Relaxed structures from a DFT study of interstitial P in GeSi (F-43m)

They can include metastable forms and reference structures, such as a clean host or a free molecule. Learned potentials proposed many of the starting structures, and made any amorphous part.

A periodic cell (Ge64PSi64, atomic moments summing to 0.5 μB), relaxed in r2SCAN:
129
Lattice="-11.0936 0 11.0936 0 11.0936 11.0936 -11.0936 11.0936 0" pbc="T T T"
Ge -0.003 0.005 0.001
Ge -5.547 5.545 0.001
Ge -2.775 5.542 2.775
Ge -8.302 5.55 2.765
Ge -11.1 8.324 2.776
Ge -8.323 11.092 2.779
Ge -11.097 13.863 2.777
Si -4.162 4.153 4.16
Si -6.923 6.939 4.156
Si -9.706 9.703 4.162
Si -12.481 12.469 4.16
Ge -5.546 5.544 5.544
Ge -0.003 5.545 5.546
Ge -8.321 8.311 5.545
Ge -11.101 11.079 5.548
Ge -5.548 11.094 5.545
Ge -13.868 13.857 5.544
Ge -13.883 8.328 5.575
Ge -8.331 13.86 5.553
Si -6.926 4.144 6.925
Si -9.7 6.901 6.916
Si -4.157 6.939 6.921
Si -12.475 9.672 6.923
Si -6.93 9.697 6.928
Si -15.248 12.464 6.932
Si -9.705 12.463 6.926
Si -12.478 15.243 6.926
Ge -8.323 0.006 8.322
Ge -8.315 5.524 8.314
Ge -13.878 5.552 8.328
Ge -2.767 5.551 8.301
Ge -16.66 8.332 8.349
Ge -11.087 8.286 8.304
Ge -5.546 8.311 8.319
Ge -13.881 11.016 8.27
Ge -8.318 11.079 8.315
Ge -2.781 11.093 8.321
Ge -16.634 13.855 8.321
Ge -11.085 13.855 8.305
Ge -5.555 13.858 8.33
Ge -8.353 16.638 8.35
Si -12.439 12.347 9.583
Si -9.711 4.156 9.71
Si -12.483 6.93 9.709
Si -6.916 6.9 9.7
Si -15.268 9.71 9.727
Si -9.688 9.661 9.687
Si -4.163 9.704 9.704
Si -18.025 12.478 9.714
Si -6.928 12.462 9.704
Si -15.225 15.247 9.687
Si -9.709 15.248 9.707
Si -12.498 18.05 9.687
Ge -13.824 13.718 10.896
Ge -11.037 16.727 11.035
Ge -8.322 2.772 11.096
Ge -11.098 5.544 11.096
Ge -19.407 8.34 11.099
Ge -13.871 8.319 11.096
Ge -8.305 8.286 11.085
Ge -2.778 8.325 11.099
Ge -11.072 11.042 11.07
Ge -16.624 11.127 11.121
Ge -5.55 11.079 11.1
Ge -8.308 13.854 11.084
Ge -2.778 13.862 11.095
Ge -16.625 16.607 11.1
Si -12.047 14.878 12.046
Si -9.587 12.348 12.438
Si -12.483 4.154 12.481
Si -15.254 6.931 12.483
Si -9.711 6.931 12.481
Si -18.018 9.723 12.482
Si -12.481 9.703 12.479
Si -6.926 9.674 12.473
Si -20.801 12.479 12.485
Si -15.222 12.548 12.492
Si -4.162 12.47 12.48
Si -6.928 15.243 12.476
Si -18.04 15.253 12.492
Si -9.688 18.049 12.495
Si -15.315 18.078 12.467
Si -12.481 20.802 12.48
P -13.576 14.872 13.556
Ge -10.899 13.719 13.823
Ge -8.33 5.552 13.875
Ge -16.633 8.331 13.865
Ge -11.097 8.319 13.869
Ge -5.579 8.329 13.882
Ge -8.274 11.016 13.879
Ge -13.856 11.119 13.855
Ge -16.656 13.9 13.901
Ge -5.547 13.857 13.867
Ge -13.872 22.179 13.871
Ge -14.193 16.932 14.191
Si -15.243 9.726 15.242
Si -12.492 12.547 15.221
Si -6.935 12.464 15.246
Si -9.688 15.246 15.223
Si -12.484 6.932 15.253
Si -9.729 9.711 15.267
Si -18.037 12.48 15.258
Si -20.804 15.249 15.256
Si -18.063 18.039 15.279
Si -12.467 18.076 15.313
Si -15.261 20.795 15.259
Si -15.442 15.325 15.442
Ge -13.866 8.331 16.632
Ge -11.122 11.127 16.623
Ge -5.553 11.091 16.644
Ge -8.323 13.855 16.633
Ge -11.1 16.607 16.625
Ge -8.351 8.332 16.658
Ge -13.902 13.899 16.653
Ge -16.795 16.68 16.792
Si -12.484 9.724 18.016
Si -15.26 12.479 18.034
Si -9.716 12.477 18.024
Si -12.494 15.254 18.038
Si -20.815 18.022 18.039
Si -18.035 20.8 18.034
Si -18.104 15.231 18.103
Si -15.281 18.039 18.06
Ge -11.102 8.34 19.405
Ge -11.097 13.867 19.413
Si -12.485 12.479 20.798
Si -15.258 15.248 20.802
Si -18.042 18.02 20.813
Si -20.804 20.806 20.801

A periodic cell (Ge64PSi64, charge -1), relaxed in r2SCAN:
129
Lattice="-11.0936 0 11.0936 0 11.0936 11.0936 -11.0936 11.0936 0" pbc="T T T"
Ge -8.317 8.317 0.007
Ge -11.096 11.091 0.003
Ge -8.311 5.581 2.798
Ge -11.095 8.337 2.797
Ge -8.306 11.086 2.783
Ge -11.081 13.859 2.794
Si -4.164 4.152 4.148
Si -6.926 6.943 4.167
Si -9.698 9.724 4.182
Si -12.498 12.476 4.155
Ge -2.779 2.78 5.549
Ge -11.087 5.541 5.547
Ge -5.542 5.537 5.54
Ge -8.318 8.305 5.541
Ge -11.121 11.089 5.551
Ge -8.3 13.783 5.63
Si -6.625 9.486 6.718
Si -6.931 4.154 6.93
Si -9.696 6.924 6.934
Si -4.121 6.889 6.921
Si -12.493 9.698 6.94
Si -15.254 12.48 6.933
Si -12.528 15.314 6.926
Si -9.904 12.585 6.971
P -7.005 11.415 7.514
Ge -8.324 5.526 8.322
Ge -2.779 5.556 8.331
Ge -5.478 8.212 8.327
Ge -16.64 8.315 8.324
Ge -11.117 8.276 8.309
Ge -13.869 11.095 8.329
Ge -2.785 11.08 8.304
Ge -16.639 13.862 8.324
Ge -11.209 13.983 8.341
Ge -8.324 16.636 8.33
Ge -11.09 19.409 8.321
Ge -8.915 11.46 8.776
Si -9.71 4.145 9.711
Si -12.491 6.912 9.705
Si -6.929 6.901 9.705
Si -15.249 9.703 9.71
Si -4.179 9.7 9.69
Si -18.025 12.475 9.712
Si -12.491 12.492 9.719
Si -6.942 12.497 9.71
Si -15.251 15.252 9.711
Si -9.709 15.264 9.731
Si -12.483 18.036 9.716
Si -9.796 9.597 9.784
Ge -11.096 5.532 11.098
Ge -16.63 5.556 11.1
Ge -13.856 8.315 11.094
Ge -8.3 8.28 11.109
Ge -2.785 8.329 11.093
Ge -16.636 11.086 11.1
Ge -11.098 11.089 11.108
Ge -5.585 11.075 11.074
Ge -19.412 13.857 11.104
Ge -13.875 13.863 11.11
Ge -8.259 13.927 11.129
Ge -2.777 13.861 11.09
Ge -16.642 16.623 11.107
Ge -11.091 16.654 11.106
Si -12.473 4.139 12.488
Si -15.241 6.928 12.472
Si -9.697 6.905 12.492
Si -18.017 9.699 12.488
Si -12.466 9.712 12.466
Si -6.939 9.701 12.484
Si -20.798 12.47 12.493
Si -15.256 12.477 12.492
Si -9.68 12.501 12.454
Si -4.195 12.48 12.453
Si -18.022 15.238 12.498
Si -12.477 15.257 12.485
Si -6.937 15.322 12.515
Si -15.252 18.022 12.482
Si -9.712 18.044 12.5
Si -12.487 20.804 12.486
Ge -13.796 11.101 13.811
Ge -13.858 5.537 13.863
Ge -16.616 8.306 13.859
Ge -11.086 8.312 13.855
Ge -8.326 11.095 13.86
Ge -2.799 11.1 13.852
Ge -16.651 13.842 13.891
Ge -11.072 13.866 13.854
Ge -5.56 13.878 13.852
Ge -19.417 16.607 13.888
Ge -13.87 16.631 13.876
Ge -16.647 19.403 13.866
Si -15.098 9.658 15.128
Si -12.446 6.908 15.245
Si -9.703 9.702 15.247
Si -12.459 12.49 15.245
Si -6.933 12.481 15.243
Si -9.697 15.262 15.247
Si -15.259 20.795 15.25
Si -18 12.426 15.291
Si -20.761 15.203 15.299
Si -15.249 15.236 15.263
Si -18.025 18.012 15.255
Si -12.481 18.026 15.261
Ge -16.448 11.015 16.467
Ge -13.828 8.283 16.628
Ge -11.091 11.083 16.634
Ge -5.549 11.092 16.637
Ge -8.319 13.862 16.635
Ge -22.165 16.621 16.637
Ge -16.648 16.619 16.644
Ge -19.411 19.404 16.637
Ge -13.877 19.404 16.645
Ge -13.855 13.847 16.651
Si -12.477 9.698 18.023
Si -15.274 12.456 18.013
Si -9.706 12.475 18.023
Si -12.476 15.253 18.025
Si -20.796 18.022 18.03
Si -15.262 18.015 18.028
Si -18.026 20.795 18.025
Si -18.02 15.248 18.052
Ge -16.616 13.889 19.439
Ge -11.098 13.855 19.413
Ge -13.865 16.634 19.414
Ge -19.411 22.182 19.414
Si -12.493 12.467 20.793
Si -15.241 15.278 20.808
Si -18.027 18.025 20.805
Si -20.799 20.798 20.805

A periodic cell (Ge27PSi27, charge -1), relaxed in r2SCAN:
55
Lattice="-8.3202 0 8.3202 0 8.3202 8.3202 -8.3202 8.3202 0" pbc="T T T"
Ge -2.741 2.742 0.026
Ge -5.545 8.291 2.795
Ge -0.577 3.147 3.378
Si -4.117 4.15 4.121
Si -6.902 6.868 4.158
Si -9.723 9.495 4.17
Ge -5.516 5.473 5.538
Ge -11.003 11.058 5.454
Ge -5.547 11.063 5.541
Ge -8.292 2.737 5.56
Ge -8.278 8.228 5.563
Ge -2.759 8.296 5.552
Si -12.36 9.674 6.794
Si -9.696 6.898 6.938
Si -4.138 6.884 6.922
Si -6.915 9.663 6.927
Si -9.668 12.458 6.899
Si -6.895 4.1 6.966
Ge -13.705 10.983 8.162
Ge -8.317 5.519 8.314
Ge -11.085 8.297 8.29
Ge -5.523 8.271 8.313
Ge -8.304 11.057 8.303
Ge -11.077 13.79 8.303
Ge -8.33 16.577 8.317
Si -15.061 9.534 9.502
Si -9.731 4.19 9.725
Si -6.927 6.915 9.696
Si -12.507 6.973 9.695
Si -9.696 9.677 9.69
Si -4.141 9.669 9.7
Si -12.49 12.405 9.666
Si -6.909 12.445 9.693
Si -9.695 15.175 9.684
P -7.365 3.182 9.904
Ge -11.141 5.606 11.037
Ge -8.307 8.297 11.087
Ge -11.085 11.058 11.08
Ge -5.519 11.059 11.087
Ge -13.911 13.764 11.058
Ge -8.303 13.812 11.091
Ge -11.114 16.529 11.051
Si -12.511 15.173 12.429
Si -9.702 6.921 12.475
Si -12.472 9.687 12.481
Si -6.913 9.681 12.475
Si -9.694 12.438 12.486
Si -15.286 12.51 12.566
Ge -13.831 16.597 13.834
Ge -11.087 13.841 13.853
Ge -16.6 13.93 13.929
Si -9.686 9.683 15.268
Si -12.458 12.459 15.26
Si -15.225 15.279 15.272
Ge -13.852 13.854 16.636

A periodic cell (Ge64PSi64, charge -1), relaxed in r2SCAN:
129
Lattice="-11.0936 0 11.0936 0 11.0936 11.0936 -11.0936 11.0936 0" pbc="T T T"
Ge -2.745 2.762 0.042
Ge -5.54 2.78 2.777
Ge -8.314 5.55 2.77
Ge -0.452 3.131 3.331
Si -4.142 4.186 4.137
Si -9.705 9.704 4.145
Si -6.927 6.946 4.153
Si -12.57 12.384 4.25
Ge -5.534 0.001 5.536
Ge -8.312 2.775 5.546
Ge -5.536 5.551 5.531
Ge -8.321 8.321 5.542
Ge -2.792 2.777 5.557
Ge -11.091 5.544 5.551
Ge -11.081 11.062 5.562
Ge -8.33 13.867 5.555
Si -6.924 4.178 6.92
Si -9.702 6.938 6.933
Si -4.163 6.948 6.926
Si -12.478 9.695 6.94
Si -6.936 9.714 6.929
Si -15.241 12.49 6.919
Si -9.711 12.479 6.938
Si -12.485 15.273 6.936
Ge -11.071 2.769 8.332
Ge -5.487 2.789 8.252
Ge -13.859 5.55 8.325
Ge -8.327 5.537 8.318
Ge -2.783 5.554 8.319
Ge -11.091 8.319 8.317
Ge -5.55 8.323 8.32
Ge -13.864 11.096 8.309
Ge -8.322 11.092 8.323
Ge -11.1 13.874 8.316
Si -17.894 12.431 9.547
Si -9.688 4.139 9.734
Si -6.935 6.93 9.701
Si -12.481 6.959 9.701
Si -15.243 9.705 9.691
Si -9.706 9.704 9.71
Si -4.158 9.714 9.702
Si -12.482 12.486 9.7
Si -6.928 12.484 9.706
Si -15.259 15.265 9.701
Si -9.706 15.261 9.699
Si -12.482 18.036 9.698
Ge -19.224 13.795 10.894
Ge -11.09 22.085 11.024
Ge -16.626 5.557 11.099
Ge -11.109 5.57 11.084
Ge -13.873 8.331 11.084
Ge -8.318 8.312 11.096
Ge -2.781 8.315 11.091
Ge -16.626 11.081 11.069
Ge -11.095 11.096 11.089
Ge -5.546 11.091 11.097
Ge -13.872 13.87 11.084
Ge -8.316 13.874 11.089
Ge -16.651 16.631 11.102
Ge -11.094 16.646 11.086
Si -20.552 12.25 12.163
Si -18.055 15.212 12.444
Si -12.501 4.206 12.506
Si -9.723 6.942 12.473
Si -15.296 7.004 12.477
Si -18.022 9.707 12.467
Si -12.483 9.711 12.476
Si -6.935 9.705 12.477
Si -15.258 12.481 12.466
Si -9.704 12.486 12.474
Si -4.164 12.481 12.483
Si -12.481 15.257 12.472
Si -6.924 15.26 12.477
Si -15.261 18.025 12.472
Si -9.7 18.03 12.472
Si -12.473 20.778 12.472
P -10.256 3.077 12.561
Ge -8.389 5.477 13.839
Ge -13.922 5.622 13.816
Ge -2.788 11.06 13.844
Ge -16.645 13.87 13.847
Ge -11.102 8.323 13.868
Ge -5.563 8.299 13.863
Ge -16.661 8.353 13.861
Ge -19.39 11.068 13.859
Ge -13.872 11.098 13.859
Ge -8.318 11.096 13.864
Ge -11.092 13.871 13.863
Ge -13.872 16.637 13.861
Ge -11.092 19.401 13.866
Si -9.709 9.709 15.247
Si -18.042 12.501 15.237
Si -12.482 12.485 15.249
Si -6.928 12.485 15.249
Si -15.262 15.252 15.248
Si -18.064 17.99 15.208
Si -15.265 20.779 15.242
Si -12.505 6.951 15.252
Si -15.269 9.729 15.252
Si -9.702 15.258 15.253
Si -12.48 18.02 15.252
Si -20.846 15.362 15.419
Ge -13.876 8.343 16.635
Ge -8.313 8.308 16.613
Ge -16.656 11.115 16.637
Ge -11.09 11.096 16.636
Ge -13.864 13.872 16.64
Ge -16.654 16.644 16.623
Ge -13.867 19.406 16.637
Ge -11.107 5.665 16.741
Si -12.488 9.726 18.026
Si -15.253 12.49 18.03
Si -9.699 12.48 18.023
Si -12.47 15.249 18.04
Si -18.021 15.256 18.028
Si -15.254 18.015 18.018
Si -18.013 20.78 17.988
Si -20.789 18.092 18.065
Ge -11.102 8.333 19.407
Ge -13.858 11.113 19.426
Ge -16.625 13.879 19.428
Ge -19.413 16.649 19.407
Ge -16.634 19.407 19.402
Ge -19.396 22.154 19.37
Si -12.453 12.484 20.821
Si -15.222 15.255 20.828
Si -18.013 18.019 20.794
Si -20.787 20.759 20.751
Ge -19.403 19.406 22.172

A periodic cell (Ge27PSi27, charge -1), relaxed in r2SCAN:
55
Lattice="-8.3202 0 8.3202 0 8.3202 8.3202 -8.3202 8.3202 0" pbc="T T T"
Ge -2.737 2.688 0.064
Ge -8.249 8.209 0.067
P -6.394 5.933 1.431
Ge -8.321 11.063 2.792
Si -4.18 4.16 4.134
Si -6.948 6.883 4.085
Si -9.71 9.681 4.184
Ge -5.56 0.071 5.508
Ge -2.786 2.778 5.533
Ge -5.573 5.534 5.521
Ge -8.341 2.74 5.604
Ge -8.32 8.259 5.552
Ge -2.769 8.32 5.57
Ge -5.57 11.051 5.562
Ge -11.179 5.544 5.673
Si -6.941 4.165 6.943
Si -4.181 6.919 6.919
Si -12.468 9.722 6.949
Si -6.96 9.678 6.941
Si -9.719 12.499 6.927
Si -9.726 6.958 6.983
Ge -13.386 5.901 7.862
Ge -8.335 5.536 8.338
Ge -2.793 5.542 8.326
Ge -5.558 8.297 8.325
Ge -13.872 11.095 8.329
Ge -8.314 11.116 8.292
Ge -11.009 8.423 8.381
Si -9.703 4.145 9.735
Si -6.947 6.93 9.727
Si -12.393 7.022 9.71
Si -15.238 9.705 9.727
Si -4.169 9.654 9.742
Si -9.654 9.796 9.729
Si -12.487 12.479 9.728
Si -9.714 15.197 9.756
Si -7.168 12.301 9.975
Ge -11.101 5.544 11.078
Ge -13.841 8.341 11.119
Ge -8.322 8.34 11.104
Ge -5.547 11.032 11.118
Ge -11.09 11.11 11.131
Ge -13.875 13.86 11.117
Ge -11.1 16.595 11.125
Ge -8.53 13.777 11.278
Si -9.716 6.945 12.475
Si -12.47 9.724 12.499
Si -6.946 9.731 12.496
Si -15.257 12.464 12.497
Si -12.502 15.25 12.523
Si -9.838 12.46 12.665
Ge -16.637 13.868 13.867
Si -15.212 15.3 15.162
Si -9.657 9.629 15.333
Si -12.451 12.331 15.288

A periodic cell (Ge64PSi64, charge -1), relaxed in r2SCAN:
129
Lattice="-11.0936 0 11.0936 0 11.0936 11.0936 -11.0936 11.0936 0" pbc="T T T"
Ge -2.752 2.735 0.036
Ge -8.251 8.244 0.034
Ge -11.071 11.069 0.009
P -6.355 5.856 1.39
Ge -11.078 8.306 2.77
Ge -13.854 11.081 2.783
Ge -8.316 11.082 2.776
Ge -11.088 13.864 2.78
Si -4.182 4.162 4.133
Si -6.939 6.889 4.099
Si -9.695 9.693 4.171
Si -12.477 12.484 4.168
Ge -2.778 2.793 5.53
Ge -5.562 5.542 5.528
Ge -8.293 8.291 5.539
Ge -2.777 8.321 5.542
Ge -11.083 11.092 5.547
Ge -8.332 2.742 5.597
Ge -11.155 5.557 5.627
Ge -13.856 8.319 5.552
Ge -16.631 11.102 5.551
Ge -5.546 11.096 5.555
Si -6.935 4.165 6.936
Si -9.701 6.948 6.946
Si -4.17 6.93 6.918
Si -12.471 9.715 6.939
Si -6.939 9.706 6.933
Si -15.243 12.499 6.931
Si -9.701 12.488 6.937
Si -12.478 15.261 6.929
Ge -16.628 8.418 8.238
Ge -11.104 2.768 8.34
Ge -5.545 2.779 8.322
Ge -13.86 5.544 8.332
Ge -8.323 5.545 8.328
Ge -2.776 5.551 8.314
Ge -11.092 8.321 8.335
Ge -5.549 8.315 8.315
Ge -13.853 11.113 8.321
Ge -8.316 11.094 8.325
Ge -2.77 11.08 8.331
Ge -5.556 13.84 8.317
Ge -11.078 13.887 8.321
Ge -11.075 19.41 8.34
Ge -19.417 11.075 8.355
Si -9.707 4.159 9.716
Si -6.932 6.934 9.71
Si -12.486 6.954 9.727
Si -15.231 9.729 9.708
Si -9.703 9.717 9.715
Si -4.161 9.694 9.711
Si -18.021 12.485 9.713
Si -12.464 12.503 9.709
Si -6.932 12.473 9.722
Si -15.249 15.26 9.709
Si -9.693 15.274 9.715
Si -12.477 18.023 9.708
Ge -16.187 5.907 10.589
Ge -11.092 5.55 11.094
Ge -8.321 8.317 11.098
Ge -13.79 8.408 11.13
Ge -16.634 11.098 11.096
Ge -11.059 11.133 11.103
Ge -5.547 11.076 11.099
Ge -19.412 13.863 11.102
Ge -13.86 13.874 11.101
Ge -8.336 13.852 11.088
Ge -16.637 16.641 11.099
Ge -11.092 16.64 11.103
Ge -13.859 19.408 11.1
Si -12.468 4.16 12.485
Si -9.71 6.938 12.486
Si -15.182 7.001 12.458
Si -18.01 9.711 12.489
Si -6.937 9.701 12.491
Si -12.426 9.783 12.486
Si -4.162 12.45 12.494
Si -20.796 12.475 12.492
Si -15.249 12.486 12.483
Si -9.697 12.496 12.495
Si -18.026 15.257 12.486
Si -12.475 15.257 12.494
Si -15.248 18.027 12.487
Si -9.689 17.98 12.512
Si -12.47 20.792 12.492
Si -7.18 15.017 12.79
Ge -13.878 5.539 13.834
Ge -16.617 8.342 13.872
Ge -11.099 8.329 13.868
Ge -13.86 11.105 13.879
Ge -8.325 11.086 13.878
Ge -5.545 13.765 13.933
Ge -16.639 13.867 13.871
Ge -11.11 13.853 13.893
Ge -19.412 16.644 13.871
Ge -13.865 16.638 13.878
Ge -16.637 19.408 13.875
Ge -8.524 16.554 14.053
Si -12.498 6.934 15.234
Si -15.25 9.733 15.262
Si -9.712 9.703 15.262
Si -6.946 12.443 15.299
Si -18.027 12.479 15.255
Si -12.49 12.475 15.274
Si -20.798 15.259 15.258
Si -15.253 15.253 15.263
Si -18.026 18.029 15.264
Si -12.475 18.031 15.259
Si -15.25 20.799 15.262
Si -9.842 15.199 15.418
Ge -11.099 5.557 16.632
Ge -19.407 13.868 16.641
Ge -16.631 16.644 16.648
Ge -19.41 19.419 16.648
Ge -11.097 11.083 16.659
Ge -13.87 13.866 16.658
Si -12.477 9.688 18.041
Si -15.254 12.468 18.034
Si -18.018 15.252 18.027
Si -20.798 18.027 18.03
Si -15.247 18.039 18.032
Si -18.031 20.854 17.997
Si -9.714 12.456 18.071
Si -12.503 15.26 18.06
Ge -19.397 16.64 19.41
Si -15.176 15.156 20.747
Si -17.981 18.115 20.661
Si -12.468 12.455 20.821
Si -20.761 20.754 20.85

A periodic cell (Ge27PSi27, charge +1), relaxed in r2SCAN:
55
Lattice="-8.3202 0 8.3202 0 8.3202 8.3202 -8.3202 8.3202 0" pbc="T T T"
Ge -5.553 5.581 0.036
Ge -2.778 2.743 0.061
Ge -2.669 0.122 2.73
Ge -5.558 2.819 2.796
Ge -8.314 5.623 2.761
Ge -2.785 5.567 2.807
Ge -5.562 8.343 2.798
Ge -8.345 11.072 2.797
Si -4.173 4.195 4.195
Si -6.938 6.968 4.191
Si -9.7 9.745 4.227
Ge -5.634 0.173 5.649
Ge -2.765 2.827 5.578
Ge -5.562 5.572 5.58
Ge -2.781 8.347 5.575
Ge -8.309 8.355 5.585
Ge -5.552 11.098 5.572
Ge -11.042 5.496 5.796
Si -6.953 4.183 6.949
Si -9.696 7.038 7.014
Si -4.174 6.969 6.954
Si -12.444 9.777 6.979
Si -6.946 9.754 6.976
Si -9.704 12.541 6.959
Ge -8.274 0.049 8.28
Ge -2.756 5.613 8.336
Ge -5.555 8.351 8.339
Ge -5.545 2.813 8.354
Ge -8.341 5.533 8.363
Ge -11.113 8.373 8.384
Ge -8.331 11.147 8.351
Si -12.489 6.962 9.746
Si -6.984 7.028 9.721
Si -15.25 9.735 9.721
Si -4.198 9.724 9.75
Si -9.72 9.771 9.739
Si -12.454 12.54 9.726
Si -6.939 12.532 9.731
Si -9.643 15.358 9.652
Si -9.732 4.165 9.756
Ge -5.744 5.457 11.025
Ge -8.364 8.368 11.13
Ge -11.134 11.105 11.123
Si -11.533 14.532 11.586
Si -9.779 12.597 12.426
Si -9.726 6.962 12.509
Si -12.497 9.716 12.508
Si -6.983 9.789 12.468
Si -15.328 12.439 12.53
P -13.188 14.733 13.202
Ge -8.323 5.586 13.889
Ge -8.388 11.175 13.851
Si -9.713 9.748 15.259
Si -15.242 15.284 15.266
Si -12.519 12.427 15.366

A periodic cell (Ge27PSi27, charge +1), relaxed in r2SCAN:
55
Lattice="-8.3202 0 8.3202 0 8.3202 8.3202 -8.3202 8.3202 0" pbc="T T T"
Ge -2.783 2.802 0.047
Ge -5.553 2.754 2.826
Ge -0.076 2.89 2.849
Ge -11.102 8.344 2.814
Ge -2.745 5.492 2.882
Ge -5.877 8.459 2.973
Si -4.189 4.141 4.219
Si -7.004 6.863 4.218
Si -9.721 9.744 4.194
Ge -11.037 5.583 5.53
Ge -8.245 8.381 5.519
Ge -8.334 2.78 5.571
Ge -5.555 5.533 5.593
Ge -13.86 8.314 5.599
Ge -2.809 8.322 5.558
Ge -11.113 11.076 5.607
Ge -8.338 13.882 5.601
Si -9.532 6.931 6.832
Si -6.928 4.138 6.973
Si -4.172 6.939 6.959
Si -12.476 9.663 7.019
Si -6.886 9.742 6.956
Si -9.724 12.49 6.963
Ge -10.797 8.357 8.153
Ge -8.286 5.552 8.346
Ge -5.535 8.332 8.348
Ge -8.292 11.12 8.324
Ge -5.629 13.763 8.288
Ge -11.113 13.865 8.346
Ge -0.103 8.378 8.352
Ge -13.872 11.079 8.377
P -13.779 7.771 9.109
Si -11.938 6.754 9.443
Si -9.716 4.209 9.723
Si -6.91 6.944 9.735
Si -9.632 9.724 9.726
Si -4.164 9.727 9.741
Si -12.492 12.488 9.736
Si -9.752 15.275 9.733
Si -15.415 9.844 9.752
Si -6.941 12.459 9.777
Ge -8.293 8.317 11.124
Ge -11.102 11.06 11.071
Ge -13.857 13.877 11.131
Ge -8.366 13.858 11.088
Si -9.695 6.973 12.521
Si -12.495 9.701 12.469
Si -6.934 9.701 12.537
Si -15.256 12.531 12.53
Si -9.723 12.452 12.47
Si -12.481 15.276 12.512
Ge -13.843 11.133 13.88
Si -12.4 12.521 15.243
Si -9.77 9.753 15.254
Si -15.308 15.315 15.305

A periodic cell (Ge27PSi27, charge +1), relaxed in r2SCAN:
55
Lattice="-8.3202 0 8.3202 0 8.3202 8.3202 -8.3202 8.3202 0" pbc="T T T"
Ge -0.097 2.799 2.821
Ge -2.791 5.547 2.769
Ge -5.562 8.132 2.869
Si -4.189 4.163 4.135
Si -9.749 9.694 4.143
Si -7.045 6.886 4.233
Ge -2.762 2.784 5.479
Ge -5.55 5.548 5.542
Ge -2.774 8.293 5.543
Ge -11.103 5.579 5.564
Ge -8.383 8.333 5.577
Si -12.427 9.68 6.795
Si -7.033 4.251 6.906
Si -4.177 6.934 6.932
Si -6.936 9.706 6.912
Si -9.696 12.464 6.895
Si -9.771 6.989 6.98
Ge -5.439 2.898 7.965
Ge -2.753 5.534 8.264
Ge -5.566 8.316 8.308
Ge -8.317 11.086 8.294
Ge -2.79 11.084 8.306
Ge -5.549 13.835 8.288
Ge -8.315 16.599 8.284
Ge -8.378 5.589 8.352
Ge -11.167 8.38 8.373
Si -9.751 4.165 9.699
Si -12.509 6.893 9.693
Si -6.95 6.956 9.708
Si -9.694 9.737 9.706
Si -4.178 9.706 9.687
Si -6.94 12.478 9.682
Si -9.721 15.247 9.692
Si -12.453 12.53 9.777
Si -15.434 9.635 9.867
P -13.353 10.366 10.105
Ge -5.58 5.566 11.086
Ge -8.34 8.321 11.092
Ge -2.796 8.309 11.063
Ge -5.564 11.089 11.071
Ge -8.322 13.866 11.061
Ge -10.95 11.144 11.175
Si -9.709 6.921 12.476
Si -12.461 9.706 12.47
Si -6.94 9.71 12.461
Si -15.25 12.462 12.458
Si -9.652 12.569 12.532
Si -12.487 15.245 12.453
Ge -5.56 8.296 13.815
Ge -13.869 11.071 13.839
Ge -16.631 13.851 13.844
Ge -8.323 11.07 13.863
Si -12.483 12.465 15.223
Si -15.237 15.236 15.226
Si -9.713 9.71 15.251

A periodic cell (Ge27PSi27, atomic moments summing to 0.5 μB), relaxed in r2SCAN:
55
Lattice="-8.3202 0 8.3202 0 8.3202 8.3202 -8.3202 8.3202 0" pbc="T T T"
Ge -2.792 5.555 2.777
Ge -11.067 8.27 2.831
Si -6.895 6.845 4.142
Si -9.761 9.851 4.066
Si -4.183 4.179 4.158
P -9.02 6.673 5.153
Ge -8.039 8.758 5.207
Ge -2.802 2.804 5.547
Ge -8.347 2.791 5.561
Ge -5.537 5.529 5.585
Ge -2.787 8.308 5.57
Ge -5.598 11.034 5.566
Ge -8.336 13.855 5.56
Si -12.499 9.716 6.916
Si -9.715 12.472 6.949
Si -6.951 4.161 6.958
Si -4.148 6.911 6.963
Si -6.912 9.687 7.024
Si -9.884 6.668 7.148
Ge -11.122 8.339 8.315
Ge -0.016 8.322 8.321
Ge -13.873 11.088 8.326
Ge -8.352 11.059 8.332
Ge -5.568 13.856 8.317
Ge -8.309 5.487 8.418
Ge -5.532 8.265 8.367
Ge -2.793 11.058 8.361
Ge -11.093 13.839 8.356
Si -9.739 4.163 9.724
Si -12.477 6.932 9.678
Si -15.265 9.706 9.708
Si -9.726 9.694 9.731
Si -6.916 12.439 9.658
Si -12.478 12.453 9.741
Si -9.695 15.245 9.712
Si -6.937 6.915 9.756
Si -4.147 9.665 9.763
Ge -8.332 2.825 11.039
Ge -8.3 13.807 11.015
Ge -13.851 8.3 11.066
Ge -8.333 8.31 11.115
Ge -11.081 11.081 11.15
Ge -5.552 11.078 11.1
Ge -13.866 13.837 11.128
Si -9.723 6.93 12.498
Si -12.5 9.685 12.497
Si -6.965 9.73 12.491
Si -15.273 12.465 12.502
Si -9.709 12.547 12.522
Si -12.512 15.244 12.524
Ge -5.583 8.327 13.869
Ge -11.295 13.726 13.919
Si -9.726 9.716 15.263
Si -12.593 12.37 15.318
Si -15.273 15.256 15.259
